Relaxed structures from a DFT study of C on O's site in MgO (Fm-3m); neutral

They can include metastable forms, forms that only their symmetry keeps from distorting, and reference structures, such as a clean host or a free molecule. Many lattices were held, and may come from another functional.

A supercell with the defect (1 C, 32 Mg and 31 O atoms, net moment 2 μB), relaxed in r2SCAN:
64
Lattice="0 8.3859 0 -8.3859 0 0 0 0 8.3859" pbc="T T T"
Mg -8.377 0.003 0.002
O -8.384 2.097 0.003
Mg -8.384 4.192 0.01
O -6.29 4.191 0.003
Mg -4.196 4.184 0.002
O -2.097 4.192 0.002
O -8.385 6.29 0.002
O -8.384 0.003 2.097
C -6.29 2.097 2.097
Mg -4.126 2.065 2.065
O -2.097 2.097 2.097
Mg -0.069 2.129 2.129
O -4.196 4.191 2.097
Mg -2.105 4.209 2.1
O -0.039 4.231 2.105
Mg -6.321 4.261 2.129
O -6.29 6.29 2.097
Mg -4.178 6.282 2.094
O -2.097 6.29 2.097
Mg -0.016 6.298 2.099
Mg -6.258 8.319 2.065
O -4.155 8.348 2.089
Mg -2.089 8.371 2.094
Mg -8.384 0.01 4.191
O -6.29 0.003 4.191
Mg -4.195 0.002 4.184
O -2.097 0.002 4.192
O -4.196 2.097 4.191
Mg -2.105 2.1 4.209
O -0.038 2.105 4.232
O -6.298 4.232 4.232
Mg -4.203 4.192 4.192
O -2.107 4.198 4.198
Mg -0.011 4.205 4.205
Mg -6.292 6.298 4.209
O -4.195 6.29 4.192
Mg -2.101 6.294 4.197
O -0.005 6.3 4.198
Mg -6.321 2.129 4.261
O -8.385 0.002 6.29
O -6.29 2.097 6.29
Mg -4.178 2.095 6.282
O -2.097 2.097 6.29
Mg -0.016 2.1 6.298
Mg -6.292 4.209 6.298
O -4.195 4.192 6.29
Mg -2.101 4.197 6.294
O -0.005 4.198 6.3
O -6.29 6.29 6.29
Mg -4.19 6.286 6.286
O -2.097 6.29 6.29
Mg -0.004 6.294 6.294
Mg -6.288 8.371 6.282
O -4.189 8.382 6.28
Mg -2.093 8.383 6.286
Mg -6.258 2.065 8.319
O -4.155 2.089 8.348
O -6.282 8.348 8.348
Mg -2.089 2.095 8.371
Mg -6.288 6.282 8.371
O -4.189 6.28 8.382
Mg -2.093 6.286 8.383
Mg -4.183 8.375 8.375
O -2.087 8.382 8.382

A supercell with the defect (1 C, 108 Mg and 107 O atoms, net moment 2 μB), relaxed in r2SCAN:
216
Lattice="0 12.5789 0 -12.5789 0 0 0 0 12.5789" pbc="T T T"
Mg -12.57 0.004 0.003
O -2.094 0.001 0.001
O 0.001 2.097 0.002
Mg -12.576 4.19 0.009
O -10.482 4.192 0.002
Mg -8.389 4.184 0.003
O -6.286 4.193 0
O -2.1 4.194 0.001
O -8.387 6.287 0.001
O -4.194 6.29 0
Mg -2.098 6.291 0
O -0.001 6.293 0.001
O -2.097 8.386 0
O 0 10.479 -0.001
O 0.001 0.001 2.097
C -10.483 2.097 2.097
Mg -8.313 2.063 2.063
O -6.273 2.091 2.091
Mg -4.193 2.097 2.097
O -2.113 2.102 2.102
Mg -0.074 2.13 2.131
O -8.387 4.192 2.097
Mg -6.286 4.196 2.096
O -4.197 4.196 2.098
Mg -2.114 4.212 2.101
O -0.043 4.236 2.106
Mg -10.516 4.267 2.131
O -10.488 6.306 2.102
Mg -8.383 6.293 2.097
O -6.29 6.289 2.097
Mg -4.197 6.294 2.097
O -2.11 6.302 2.099
Mg -0.018 6.307 2.101
Mg -10.483 8.386 2.097
O -8.383 8.382 2.095
Mg -6.285 8.383 2.096
O -4.193 8.386 2.097
Mg -2.102 8.39 2.097
O -0.004 8.39 2.098
O -10.477 10.466 2.091
Mg -8.368 10.465 2.092
O -6.277 10.47 2.094
Mg -4.19 10.478 2.096
O -2.096 10.483 2.097
Mg -0.004 10.479 2.096
Mg -10.449 12.505 2.063
O -8.343 12.536 2.087
Mg -6.273 12.561 2.092
O -4.189 12.576 2.096
Mg -2.1 12.576 2.098
Mg -12.576 0.009 4.19
O -10.483 0.001 4.192
Mg -8.389 0.003 4.184
O -6.286 0 4.192
O -2.1 0.001 4.194
O -8.388 2.097 4.192
Mg -6.286 2.096 4.196
O -4.197 2.098 4.197
Mg -2.114 2.101 4.212
O -0.044 2.106 4.237
O -10.492 4.237 4.237
Mg -8.395 4.19 4.19
O -6.292 4.192 4.192
Mg -4.198 4.197 4.197
O -2.11 4.202 4.202
Mg -0.013 4.207 4.207
Mg -10.487 6.307 4.212
O -8.386 6.293 4.194
Mg -6.292 6.29 4.195
O -4.198 6.293 4.196
Mg -2.104 6.297 4.199
O -0.009 6.303 4.202
O -10.484 8.39 4.197
Mg -8.384 8.386 4.195
O -6.29 8.386 4.194
Mg -4.195 8.388 4.195
O -2.1 8.391 4.196
Mg -0.004 8.391 4.197
Mg -10.482 10.479 4.196
O -8.385 10.479 4.192
Mg -6.288 10.481 4.193
O -4.193 10.482 4.194
Mg -2.097 10.485 4.195
O 0.001 10.485 4.192
Mg -4.193 12.577 4.195
Mg -10.516 2.13 4.267
O -8.387 0.001 6.287
O -4.194 0 6.29
Mg -2.098 0 6.291
O -0.001 0.001 6.293
O -10.488 2.102 6.306
Mg -8.383 2.098 6.293
O -6.29 2.097 6.289
Mg -4.197 2.097 6.294
O -2.11 2.099 6.303
Mg -0.018 2.101 6.307
Mg -10.487 4.212 6.307
O -8.386 4.194 6.293
Mg -6.292 4.195 6.29
O -4.198 4.196 6.293
Mg -2.104 4.199 6.297
O -0.009 4.202 6.303
O -10.485 6.303 6.303
Mg -8.386 6.291 6.291
O -6.291 6.29 6.29
Mg -4.196 6.292 6.292
O -2.102 6.295 6.295
Mg -0.006 6.297 6.297
Mg -10.483 8.39 6.295
O -8.385 8.387 6.29
Mg -6.29 8.386 6.289
O -4.195 8.387 6.291
Mg -2.099 8.389 6.292
O -0.003 8.391 6.293
O -10.483 10.483 6.289
Mg -8.384 10.482 6.287
O -6.289 10.482 6.288
Mg -4.193 10.483 6.289
O -2.097 10.484 6.29
Mg -0.002 10.485 6.29
Mg -10.483 12.576 6.293
Mg -6.289 12.577 6.287
O -2.097 0 8.386
Mg -10.482 2.097 8.386
O -8.383 2.096 8.382
Mg -6.285 2.096 8.383
O -4.193 2.097 8.386
Mg -2.102 2.097 8.39
O -0.004 2.098 8.39
O -10.484 4.197 8.39
Mg -8.384 4.195 8.386
O -6.289 4.194 8.386
Mg -4.195 4.195 8.388
O -2.1 4.196 8.391
Mg -0.004 4.197 8.391
Mg -10.483 6.295 8.39
O -8.385 6.29 8.386
Mg -6.29 6.289 8.386
O -4.195 6.291 8.387
Mg -2.099 6.292 8.389
O -0.003 6.293 8.391
O -10.483 8.386 8.386
Mg -8.384 8.384 8.384
O -6.289 8.385 8.385
Mg -4.193 8.386 8.386
O -2.098 8.387 8.387
Mg -0.002 8.388 8.388
Mg -10.482 10.478 8.382
O -8.384 10.479 8.381
Mg -6.287 10.48 8.383
O -4.192 10.481 8.385
Mg -2.097 10.483 8.386
O -0.001 10.482 8.386
O -10.482 12.576 8.382
Mg -8.382 12.575 8.381
O -6.286 12.576 8.381
Mg -4.191 12.577 8.384
Mg -0.002 12.577 8.386
O 0 -0.001 10.479
O -10.477 2.091 10.466
Mg -8.367 2.092 10.466
O -6.276 2.094 10.47
Mg -4.19 2.096 10.478
O -2.096 2.097 10.483
Mg -0.003 2.096 10.479
Mg -10.482 4.196 10.479
O -8.385 4.193 10.479
Mg -6.288 4.193 10.481
O -4.193 4.194 10.482
Mg -2.097 4.195 10.485
O 0.001 4.192 10.485
O -10.483 6.289 10.483
Mg -8.384 6.287 10.482
O -6.289 6.288 10.482
Mg -4.193 6.289 10.483
O -2.097 6.29 10.484
Mg -0.002 6.29 10.485
Mg -10.482 8.382 10.478
O -8.384 8.381 10.479
Mg -6.287 8.383 10.48
O -4.192 8.385 10.481
Mg -2.096 8.386 10.483
O -0.001 8.386 10.482
O -10.481 10.469 10.469
Mg -8.381 10.475 10.475
O -6.285 10.478 10.477
Mg -4.19 10.48 10.48
O -2.095 10.482 10.482
Mg 0 10.481 10.481
Mg -10.478 12.56 10.465
O -8.378 12.57 10.469
Mg -6.283 12.573 10.475
O -4.188 12.577 10.479
Mg -2.094 12.577 10.482
Mg -10.449 2.063 12.505
O -8.342 2.087 12.535
O -10.473 12.536 12.536
Mg -6.272 2.092 12.561
O -4.189 2.096 12.576
Mg -2.1 2.097 12.576
Mg -4.193 4.195 12.577
Mg -10.483 6.293 12.576
Mg -6.289 6.287 12.577
O -10.482 8.382 12.576
Mg -8.382 8.381 12.575
O -6.286 8.381 12.576
Mg -4.191 8.384 12.577
Mg -0.002 8.386 12.577
Mg -10.479 10.465 12.56
O -8.378 10.469 12.57
Mg -6.283 10.475 12.573
O -4.188 10.479 12.576
Mg -2.094 10.482 12.577
Mg -8.373 12.565 12.565
O -6.276 12.57 12.57
Mg -4.188 12.575 12.575

A supercell with the defect (1 C, 32 Mg and 31 O atoms, net moment 2 μB), relaxed in HSE06 with r2SCAN's correction to the forces for the k-mesh:
64
Lattice="0 8.3936 0 -8.3936 0 0 0 0 8.3936" pbc="T T T"
Mg -8.384 0.003 0.003
O -8.39 2.099 0.004
Mg -8.392 4.195 0.011
O -6.296 4.193 0.004
Mg -4.2 4.187 0.003
O -2.099 4.195 0.002
O -8.392 6.296 0.002
O -8.39 0.004 2.099
C -6.296 2.099 2.099
Mg -4.126 2.066 2.067
O -2.099 2.099 2.099
Mg -0.071 2.132 2.131
O -4.201 4.193 2.099
Mg -2.108 4.214 2.101
O -0.04 4.236 2.108
Mg -6.329 4.267 2.132
O -6.296 6.296 2.099
Mg -4.181 6.287 2.097
O -2.099 6.296 2.099
Mg -0.017 6.305 2.101
Mg -6.263 8.324 2.065
O -4.158 8.355 2.09
Mg -2.09 8.378 2.097
Mg -8.392 0.011 4.195
O -6.296 0.004 4.194
Mg -4.2 0.003 4.187
O -2.099 0.002 4.196
O -4.201 2.099 4.193
Mg -2.108 2.101 4.213
O -0.039 2.108 4.235
O -6.305 4.237 4.237
Mg -4.207 4.195 4.195
O -2.109 4.202 4.202
Mg -0.012 4.209 4.209
Mg -6.298 6.305 4.213
O -4.199 6.296 4.196
Mg -2.103 6.3 4.201
O -0.005 6.306 4.201
Mg -6.328 2.132 4.268
O -8.392 0.002 6.296
O -6.296 2.099 6.296
Mg -4.181 2.097 6.287
O -2.099 2.099 6.296
Mg -0.017 2.101 6.304
Mg -6.298 4.213 6.305
O -4.199 4.195 6.296
Mg -2.103 4.201 6.3
O -0.005 4.201 6.306
O -6.296 6.296 6.296
Mg -4.194 6.292 6.292
O -2.099 6.296 6.296
Mg -0.004 6.3 6.299
Mg -6.293 8.378 6.287
O -4.193 8.39 6.285
Mg -2.095 8.39 6.292
Mg -6.264 2.065 8.324
O -4.159 2.09 8.356
Mg -2.09 2.097 8.378
Mg -6.293 6.287 8.378
O -4.193 6.285 8.39
Mg -2.095 6.292 8.39
O -6.287 8.355 8.355
Mg -4.186 8.383 8.383
O -2.089 8.39 8.39

A supercell with the defect (1 C, 32 Mg and 31 O atoms, net moment 2 μB), relaxed in PBEsol with r2SCAN's correction to the forces for the k-mesh:
64
Lattice="0 8.4158 0 -8.4158 0 0 0 0 8.4158" pbc="T T T"
Mg -8.405 0.002 0.002
O -8.412 2.104 0.003
Mg -8.414 4.206 0.01
O -6.312 4.205 0.003
Mg -4.21 4.197 0.002
O -2.104 4.206 0.002
O -8.414 6.312 0.002
O -8.412 0.003 2.104
C -6.312 2.104 2.104
Mg -4.143 2.072 2.072
O -2.104 2.104 2.104
Mg -0.065 2.136 2.136
O -4.211 4.205 2.104
Mg -2.112 4.222 2.106
O -0.04 4.248 2.113
Mg -6.344 4.272 2.136
O -6.312 6.312 2.104
Mg -4.193 6.303 2.101
O -2.104 6.312 2.104
Mg -0.015 6.32 2.106
Mg -6.279 8.351 2.072
O -4.168 8.376 2.095
Mg -2.096 8.401 2.101
Mg -8.414 0.01 4.206
O -6.312 0.003 4.205
Mg -4.21 0.002 4.197
O -2.104 0.002 4.206
O -4.211 2.104 4.205
Mg -2.112 2.106 4.222
O -0.04 2.113 4.248
O -6.32 4.248 4.248
Mg -4.218 4.206 4.206
O -2.115 4.212 4.212
Mg -0.011 4.219 4.219
Mg -6.314 6.32 4.222
O -4.21 6.312 4.206
Mg -2.108 6.316 4.211
O -0.004 6.323 4.212
Mg -6.344 2.136 4.272
O -8.414 0.002 6.312
O -6.312 2.104 6.312
Mg -4.193 2.101 6.303
O -2.104 2.104 6.312
Mg -0.015 2.106 6.32
Mg -6.314 4.222 6.32
O -4.21 4.206 6.312
Mg -2.108 4.211 6.316
O -0.004 4.212 6.323
O -6.312 6.312 6.312
Mg -4.205 6.308 6.308
O -2.104 6.312 6.312
Mg -0.003 6.316 6.316
Mg -6.309 8.401 6.303
O -4.204 8.412 6.301
Mg -2.1 8.412 6.308
Mg -6.279 2.072 8.351
O -4.168 2.095 8.376
Mg -2.096 2.101 8.401
Mg -6.309 6.303 8.401
O -4.204 6.301 8.412
Mg -2.1 6.308 8.412
O -6.303 8.376 8.376
Mg -4.197 8.405 8.405
O -2.093 8.412 8.412
